Crystal record: Si4Ge2CSn (Pm)

Si4Ge2CSn was built from Si4Ge3Sn (Pm; itself made from Si by substitution) by replacing 33.3% of the Ge by C in an ordered pattern.

How was it computed?
Structure relaxed by PBEsol in the program GPAW. Relaxed separately: the machine-learned potential PET-MAD-S 1.6.

Computing times, on virtual CPUs of a shared server
Method | k-points | One run
PBEsol (GPAW) | 6×9×6 | 3.9 min on 4 CPUs
r2SCAN (VASP) | 6×9×6 | not given
PET-MAD-S 1.6 | n/a | under 1 s on 1 CPU
One run is the wall time to compute the 8-atom cell from scratch, at fixed geometry with those k-points, plus any analysis of its bands, orbitals and charges, which differs between methods.

The density of states is a broadened average over interpolated bands, and can be 20% or more from the value at the Fermi level itself. The formation energy's elemental references include diamond-cubic C.

What does the calculation predict?
Method | Formation energy (eV/atom) | Volume per atom (Å³) | Bulk modulus (GPa) | Density of states within 0.4 eV of E_F (states/eV per atom)
PBEsol | 0.249 | 19.30 | n/a | 0.15
PET-MAD-S 1.6 | 0.283 | 19.48 | 82 | n/a

It has no band gap in PBEsol.

What is known of its stability?
At 0 K, PET-MAD-S 1.6 finds no imaginary vibration in a supercell of 64 atoms. In PBEsol it is unstable against its elements.

Where are the atoms?
{"space_group": "Pm (No. 6)", "abc_angstrom": [6.179, 3.741, 6.682], "angles": [90, 90.01, 90], "sites": [["Si", "1a", 0.4519, 0, 0.196], ["Si", "1b", 0.6236, 0.5, 0.3381], ["Si", "1b", 0.4317, 0.5, 0.6411], ["Si", "1b", 0.0575, 0.5, 0.5958], ["C", "1b", 0.9349, 0.5, 0.3373], ["Ge", "1a", 0.0519, 0, 0.216], ["Ge", "1a", 0.514, 0, 0.8437], ["Sn", "1a", 0.9343, 0, 0.8319]]}